Relaxed structures: Pb5S2Se2Te

A uniaxial stress strained Pb5S2Se2Te along [0001]. Positive strain is tensile. Indices refer to the conventional cell of the ordered crystal (R3m). The atoms and the rest of the lattice relaxed, so that the only stress is the imposed one.

Pb5S2Se2Te (R3m), relaxed in HSE06 (our DFT code):
{"group": "R3m", "cell": {"a": 4.352, "c": 53.353}, "sites": [["Pb", "3a", 0, 0, 0.0026], ["Pb", "3a", 0, 0, 0.1939], ["Pb", "3a", 0, 0, 0.4029], ["Pb", "3a", 0, 0, 0.6025], ["Pb", "3a", 0, 0, 0.7985], ["S", "3a", 0, 0, 0.1005], ["S", "3a", 0, 0, 0.4963], ["Se", "3a", 0, 0, 0.3022], ["Se", "3a", 0, 0, 0.7025], ["Te", "3a", 0, 0, 0.8981]]}

Pb5S2Se2Te (R3m), relaxed in AM05 (VASP):
{"group": "R3m", "cell": {"a": 4.312, "c": 52.829}, "sites": [["Pb", "3a", 0, 0, 0.2016], ["Pb", "3a", 0, 0, 0.3975], ["Pb", "3a", 0, 0, 0.5969], ["Pb", "3a", 0, 0, 0.8064], ["Pb", "3a", 0, 0, 0.9973], ["S", "3a", 0, 0, 0.5039], ["S", "3a", 0, 0, 0.8994], ["Se", "3a", 0, 0, 0.2973], ["Se", "3a", 0, 0, 0.6976], ["Te", "3a", 0, 0, 0.102]]}

Pb5S2Se2Te (R3m), relaxed in r2SCAN+rVV10 (our DFT code):
{"group": "R3m", "cell": {"a": 4.336, "c": 53.014}, "sites": [["Pb", "3a", 0, 0, 0.2016], ["Pb", "3a", 0, 0, 0.3975], ["Pb", "3a", 0, 0, 0.597], ["Pb", "3a", 0, 0, 0.8063], ["Pb", "3a", 0, 0, 0.9974], ["S", "3a", 0, 0, 0.5038], ["S", "3a", 0, 0, 0.8994], ["Se", "3a", 0, 0, 0.2974], ["Se", "3a", 0, 0, 0.6976], ["Te", "3a", 0, 0, 0.102]]}

Pb5S2Se2Te (R3m), relaxed in HISS (our DFT code):
{"group": "R3m", "cell": {"a": 4.339, "c": 53.177}, "sites": [["Pb", "3a", 0, 0, 0.2014], ["Pb", "3a", 0, 0, 0.3975], ["Pb", "3a", 0, 0, 0.5971], ["Pb", "3a", 0, 0, 0.806], ["Pb", "3a", 0, 0, 0.9974], ["S", "3a", 0, 0, 0.5037], ["S", "3a", 0, 0, 0.8995], ["Se", "3a", 0, 0, 0.2975], ["Se", "3a", 0, 0, 0.6978], ["Te", "3a", 0, 0, 0.1019]]}

Pb5S2Se2Te (R3m), -2% uniaxial strain along [0001], relaxed in HSE06 (our DFT code):
{"group": "R3m", "cell": {"a": 4.382, "c": 52.284}, "sites": [["Pb", "3a", 0, 0, 0.2015], ["Pb", "3a", 0, 0, 0.3975], ["Pb", "3a", 0, 0, 0.597], ["Pb", "3a", 0, 0, 0.8063], ["Pb", "3a", 0, 0, 0.9974], ["S", "3a", 0, 0, 0.5038], ["S", "3a", 0, 0, 0.8994], ["Se", "3a", 0, 0, 0.2974], ["Se", "3a", 0, 0, 0.6977], ["Te", "3a", 0, 0, 0.1019]]}

Pb5S2Se2Te (R3m), -2% uniaxial strain along [0001], relaxed in PBEsol (our DFT code):
{"group": "R3m", "cell": {"a": 4.336, "c": 51.647}, "sites": [["Pb", "3a", 0, 0, 0.2016], ["Pb", "3a", 0, 0, 0.3974], ["Pb", "3a", 0, 0, 0.5968], ["Pb", "3a", 0, 0, 0.8066], ["Pb", "3a", 0, 0, 0.9972], ["S", "3a", 0, 0, 0.5039], ["S", "3a", 0, 0, 0.8994], ["Se", "3a", 0, 0, 0.2973], ["Se", "3a", 0, 0, 0.6976], ["Te", "3a", 0, 0, 0.1021]]}

Pb5S2Se2Te (R3m), -2% uniaxial strain along [0001], relaxed in r2SCAN (our DFT code):
{"group": "R3m", "cell": {"a": 4.391, "c": 52.289}, "sites": [["Pb", "3a", 0, 0, 0.2016], ["Pb", "3a", 0, 0, 0.3975], ["Pb", "3a", 0, 0, 0.597], ["Pb", "3a", 0, 0, 0.8064], ["Pb", "3a", 0, 0, 0.9973], ["S", "3a", 0, 0, 0.5039], ["S", "3a", 0, 0, 0.8994], ["Se", "3a", 0, 0, 0.2973], ["Se", "3a", 0, 0, 0.6976], ["Te", "3a", 0, 0, 0.102]]}

Pb5S2Se2Te (R3m), -2% uniaxial strain along [0001], relaxed in AM05 (VASP):
{"group": "R3m", "cell": {"a": 4.342, "c": 51.772}, "sites": [["Pb", "3a", 0, 0, 0.0027], ["Pb", "3a", 0, 0, 0.1934], ["Pb", "3a", 0, 0, 0.4031], ["Pb", "3a", 0, 0, 0.6026], ["Pb", "3a", 0, 0, 0.7984], ["S", "3a", 0, 0, 0.1006], ["S", "3a", 0, 0, 0.4961], ["Se", "3a", 0, 0, 0.3024], ["Se", "3a", 0, 0, 0.7027], ["Te", "3a", 0, 0, 0.8979]]}

Pb5S2Se2Te (R3m), -2% uniaxial strain along [0001], relaxed in r2SCAN+rVV10 (our DFT code):
{"group": "R3m", "cell": {"a": 4.366, "c": 51.952}, "sites": [["Pb", "3a", 0, 0, 0.2016], ["Pb", "3a", 0, 0, 0.3975], ["Pb", "3a", 0, 0, 0.5969], ["Pb", "3a", 0, 0, 0.8065], ["Pb", "3a", 0, 0, 0.9973], ["S", "3a", 0, 0, 0.5039], ["S", "3a", 0, 0, 0.8994], ["Se", "3a", 0, 0, 0.2973], ["Se", "3a", 0, 0, 0.6976], ["Te", "3a", 0, 0, 0.102]]}

Pb5S2Se2Te (R3m), -1% uniaxial strain along [0001], relaxed in HSE06 (our DFT code):
{"group": "R3m", "cell": {"a": 4.367, "c": 52.818}, "sites": [["Pb", "3a", 0, 0, 0.0026], ["Pb", "3a", 0, 0, 0.1938], ["Pb", "3a", 0, 0, 0.4029], ["Pb", "3a", 0, 0, 0.6025], ["Pb", "3a", 0, 0, 0.7985], ["S", "3a", 0, 0, 0.1006], ["S", "3a", 0, 0, 0.4963], ["Se", "3a", 0, 0, 0.3023], ["Se", "3a", 0, 0, 0.7026], ["Te", "3a", 0, 0, 0.8981]]}

Pb5S2Se2Te (R3m), -1% uniaxial strain along [0001], relaxed in PBEsol (our DFT code):
{"group": "R3m", "cell": {"a": 4.32, "c": 52.174}, "sites": [["Pb", "3a", 0, 0, 0.2016], ["Pb", "3a", 0, 0, 0.3975], ["Pb", "3a", 0, 0, 0.5969], ["Pb", "3a", 0, 0, 0.8065], ["Pb", "3a", 0, 0, 0.9973], ["S", "3a", 0, 0, 0.5039], ["S", "3a", 0, 0, 0.8994], ["Se", "3a", 0, 0, 0.2973], ["Se", "3a", 0, 0, 0.6976], ["Te", "3a", 0, 0, 0.1021]]}

Pb5S2Se2Te (R3m), -1% uniaxial strain along [0001], relaxed in r2SCAN (our DFT code):
{"group": "R3m", "cell": {"a": 4.376, "c": 52.822}, "sites": [["Pb", "3a", 0, 0, 0.0027], ["Pb", "3a", 0, 0, 0.1937], ["Pb", "3a", 0, 0, 0.403], ["Pb", "3a", 0, 0, 0.6025], ["Pb", "3a", 0, 0, 0.7984], ["S", "3a", 0, 0, 0.1006], ["S", "3a", 0, 0, 0.4961], ["Se", "3a", 0, 0, 0.3024], ["Se", "3a", 0, 0, 0.7026], ["Te", "3a", 0, 0, 0.898]]}

Pb5S2Se2Te (R3m), -1% uniaxial strain along [0001], relaxed in AM05 (VASP):
{"group": "R3m", "cell": {"a": 4.327, "c": 52.301}, "sites": [["Pb", "3a", 0, 0, 0.2016], ["Pb", "3a", 0, 0, 0.3974], ["Pb", "3a", 0, 0, 0.5969], ["Pb", "3a", 0, 0, 0.8065], ["Pb", "3a", 0, 0, 0.9973], ["S", "3a", 0, 0, 0.5039], ["S", "3a", 0, 0, 0.8994], ["Se", "3a", 0, 0, 0.2973], ["Se", "3a", 0, 0, 0.6976], ["Te", "3a", 0, 0, 0.102]]}

Pb5S2Se2Te (R3m), -1% uniaxial strain along [0001], relaxed in r2SCAN+rVV10 (our DFT code):
{"group": "R3m", "cell": {"a": 4.351, "c": 52.482}, "sites": [["Pb", "3a", 0, 0, 0.2016], ["Pb", "3a", 0, 0, 0.3975], ["Pb", "3a", 0, 0, 0.597], ["Pb", "3a", 0, 0, 0.8064], ["Pb", "3a", 0, 0, 0.9973], ["S", "3a", 0, 0, 0.5039], ["S", "3a", 0, 0, 0.8994], ["Se", "3a", 0, 0, 0.2973], ["Se", "3a", 0, 0, 0.6976], ["Te", "3a", 0, 0, 0.102]]}

Pb5S2Se2Te (R3m), +1% uniaxial strain along [0001], relaxed in HSE06 (our DFT code):
{"group": "R3m", "cell": {"a": 4.338, "c": 53.885}, "sites": [["Pb", "3a", 0, 0, 0.2014], ["Pb", "3a", 0, 0, 0.3975], ["Pb", "3a", 0, 0, 0.597], ["Pb", "3a", 0, 0, 0.8059], ["Pb", "3a", 0, 0, 0.9974], ["S", "3a", 0, 0, 0.5038], ["S", "3a", 0, 0, 0.8996], ["Se", "3a", 0, 0, 0.2976], ["Se", "3a", 0, 0, 0.6979], ["Te", "3a", 0, 0, 0.1019]]}

Pb5S2Se2Te (R3m), +1% uniaxial strain along [0001], relaxed in PBEsol (our DFT code):
{"group": "R3m", "cell": {"a": 4.29, "c": 53.228}, "sites": [["Pb", "3a", 0, 0, 0.0027], ["Pb", "3a", 0, 0, 0.1936], ["Pb", "3a", 0, 0, 0.4031], ["Pb", "3a", 0, 0, 0.6025], ["Pb", "3a", 0, 0, 0.7984], ["S", "3a", 0, 0, 0.1006], ["S", "3a", 0, 0, 0.4962], ["Se", "3a", 0, 0, 0.3023], ["Se", "3a", 0, 0, 0.7026], ["Te", "3a", 0, 0, 0.898]]}

Pb5S2Se2Te (R3m), +1% uniaxial strain along [0001], relaxed in r2SCAN (our DFT code):
{"group": "R3m", "cell": {"a": 4.347, "c": 53.889}, "sites": [["Pb", "3a", 0, 0, 0.0026], ["Pb", "3a", 0, 0, 0.1939], ["Pb", "3a", 0, 0, 0.403], ["Pb", "3a", 0, 0, 0.6025], ["Pb", "3a", 0, 0, 0.7985], ["S", "3a", 0, 0, 0.1005], ["S", "3a", 0, 0, 0.4962], ["Se", "3a", 0, 0, 0.3023], ["Se", "3a", 0, 0, 0.7025], ["Te", "3a", 0, 0, 0.898]]}

Pb5S2Se2Te (R3m), +1% uniaxial strain along [0001], relaxed in AM05 (VASP):
{"group": "R3m", "cell": {"a": 4.298, "c": 53.357}, "sites": [["Pb", "3a", 0, 0, 0.0026], ["Pb", "3a", 0, 0, 0.1937], ["Pb", "3a", 0, 0, 0.403], ["Pb", "3a", 0, 0, 0.6025], ["Pb", "3a", 0, 0, 0.7984], ["S", "3a", 0, 0, 0.1006], ["S", "3a", 0, 0, 0.4962], ["Se", "3a", 0, 0, 0.3023], ["Se", "3a", 0, 0, 0.7026], ["Te", "3a", 0, 0, 0.898]]}

Pb5S2Se2Te (R3m), +1% uniaxial strain along [0001], relaxed in r2SCAN+rVV10 (our DFT code):
{"group": "R3m", "cell": {"a": 4.321, "c": 53.542}, "sites": [["Pb", "3a", 0, 0, 0.2015], ["Pb", "3a", 0, 0, 0.3975], ["Pb", "3a", 0, 0, 0.597], ["Pb", "3a", 0, 0, 0.8062], ["Pb", "3a", 0, 0, 0.9974], ["S", "3a", 0, 0, 0.5038], ["S", "3a", 0, 0, 0.8994], ["Se", "3a", 0, 0, 0.2974], ["Se", "3a", 0, 0, 0.6977], ["Te", "3a", 0, 0, 0.102]]}

Pb5S2Se2Te (R3m), +2% uniaxial strain along [0001], relaxed in HSE06 (our DFT code):
{"group": "R3m", "cell": {"a": 4.329, "c": 54.418}, "sites": [["Pb", "3a", 0, 0, 0.2004], ["Pb", "3a", 0, 0, 0.3966], ["Pb", "3a", 0, 0, 0.5961], ["Pb", "3a", 0, 0, 0.8049], ["Pb", "3a", 0, 0, 0.9965], ["S", "3a", 0, 0, 0.5048], ["S", "3a", 0, 0, 0.9007], ["Se", "3a", 0, 0, 0.2986], ["Se", "3a", 0, 0, 0.6988], ["Te", "3a", 0, 0, 0.1026]]}

Pb5S2Se2Te (R3m), +2% uniaxial strain along [0001], relaxed in PBEsol (our DFT code):
{"group": "R3m", "cell": {"a": 4.276, "c": 53.755}, "sites": [["Pb", "3a", 0, 0, 0.2015], ["Pb", "3a", 0, 0, 0.3975], ["Pb", "3a", 0, 0, 0.597], ["Pb", "3a", 0, 0, 0.8063], ["Pb", "3a", 0, 0, 0.9974], ["S", "3a", 0, 0, 0.5038], ["S", "3a", 0, 0, 0.8994], ["Se", "3a", 0, 0, 0.2974], ["Se", "3a", 0, 0, 0.6977], ["Te", "3a", 0, 0, 0.102]]}

Pb5S2Se2Te (R3m), +2% uniaxial strain along [0001], relaxed in AM05 (VASP):
{"group": "R3m", "cell": {"a": 4.284, "c": 53.885}, "sites": [["Pb", "3a", 0, 0, 0.2015], ["Pb", "3a", 0, 0, 0.3975], ["Pb", "3a", 0, 0, 0.597], ["Pb", "3a", 0, 0, 0.8063], ["Pb", "3a", 0, 0, 0.9974], ["S", "3a", 0, 0, 0.5038], ["S", "3a", 0, 0, 0.8994], ["Se", "3a", 0, 0, 0.2974], ["Se", "3a", 0, 0, 0.6977], ["Te", "3a", 0, 0, 0.1019]]}

Pb5S2Se2Te (R3m), +2% uniaxial strain along [0001], relaxed in r2SCAN+rVV10 (our DFT code):
{"group": "R3m", "cell": {"a": 4.306, "c": 54.073}, "sites": [["Pb", "3a", 0, 0, 0.0026], ["Pb", "3a", 0, 0, 0.1939], ["Pb", "3a", 0, 0, 0.4029], ["Pb", "3a", 0, 0, 0.6025], ["Pb", "3a", 0, 0, 0.7985], ["S", "3a", 0, 0, 0.1005], ["S", "3a", 0, 0, 0.4962], ["Se", "3a", 0, 0, 0.3023], ["Se", "3a", 0, 0, 0.7025], ["Te", "3a", 0, 0, 0.8981]]}

Pb5S2Se2Te (R3m), +2% uniaxial strain along [0001], relaxed in HISS (our DFT code):
{"group": "R3m", "cell": {"a": 4.318, "c": 54.244}, "sites": [["Pb", "3a", 0, 0, 0.0038], ["Pb", "3a", 0, 0, 0.1954], ["Pb", "3a", 0, 0, 0.4042], ["Pb", "3a", 0, 0, 0.6037], ["Pb", "3a", 0, 0, 0.7999], ["S", "3a", 0, 0, 0.099], ["S", "3a", 0, 0, 0.4949], ["Se", "3a", 0, 0, 0.3009], ["Se", "3a", 0, 0, 0.7012], ["Te", "3a", 0, 0, 0.8971]]}

Pb5S2Se2Te (R3m), +2% uniaxial strain along [0001], other dimensions held, relaxed in HSE06 (our DFT code):
{"group": "R3m", "cell": {"a": 4.352, "c": 54.418}, "sites": [["Pb", "3a", 0, 0, 0.0039], ["Pb", "3a", 0, 0, 0.1953], ["Pb", "3a", 0, 0, 0.4042], ["Pb", "3a", 0, 0, 0.6037], ["Pb", "3a", 0, 0, 0.7999], ["S", "3a", 0, 0, 0.099], ["S", "3a", 0, 0, 0.4948], ["Se", "3a", 0, 0, 0.3009], ["Se", "3a", 0, 0, 0.7012], ["Te", "3a", 0, 0, 0.8971]]}

Pb5S2Se2Te (R3m), +2% uniaxial strain along [0001], other dimensions held, relaxed in PBEsol (our DFT code):
{"group": "R3m", "cell": {"a": 4.305, "c": 53.755}, "sites": [["Pb", "3a", 0, 0, 0.0027], ["Pb", "3a", 0, 0, 0.1938], ["Pb", "3a", 0, 0, 0.403], ["Pb", "3a", 0, 0, 0.6025], ["Pb", "3a", 0, 0, 0.7985], ["S", "3a", 0, 0, 0.1005], ["S", "3a", 0, 0, 0.4962], ["Se", "3a", 0, 0, 0.3023], ["Se", "3a", 0, 0, 0.7026], ["Te", "3a", 0, 0, 0.898]]}

Pb5S2Se2Te (R3m), +2% uniaxial strain along [0001], other dimensions held, relaxed in AM05 (VASP):
{"group": "R3m", "cell": {"a": 4.312, "c": 53.885}, "sites": [["Pb", "3a", 0, 0, 0.0028], ["Pb", "3a", 0, 0, 0.1939], ["Pb", "3a", 0, 0, 0.4031], ["Pb", "3a", 0, 0, 0.6026], ["Pb", "3a", 0, 0, 0.7986], ["S", "3a", 0, 0, 0.1004], ["S", "3a", 0, 0, 0.4961], ["Se", "3a", 0, 0, 0.3022], ["Se", "3a", 0, 0, 0.7024], ["Te", "3a", 0, 0, 0.898]]}

Pb5S2Se2Te (R3m), +2% uniaxial strain along [0001], other dimensions held, relaxed in r2SCAN+rVV10 (our DFT code):
{"group": "R3m", "cell": {"a": 4.336, "c": 54.073}, "sites": [["Pb", "3a", 0, 0, 0.0029], ["Pb", "3a", 0, 0, 0.1942], ["Pb", "3a", 0, 0, 0.4033], ["Pb", "3a", 0, 0, 0.6028], ["Pb", "3a", 0, 0, 0.7988], ["S", "3a", 0, 0, 0.1001], ["S", "3a", 0, 0, 0.4958], ["Se", "3a", 0, 0, 0.302], ["Se", "3a", 0, 0, 0.7022], ["Te", "3a", 0, 0, 0.8978]]}
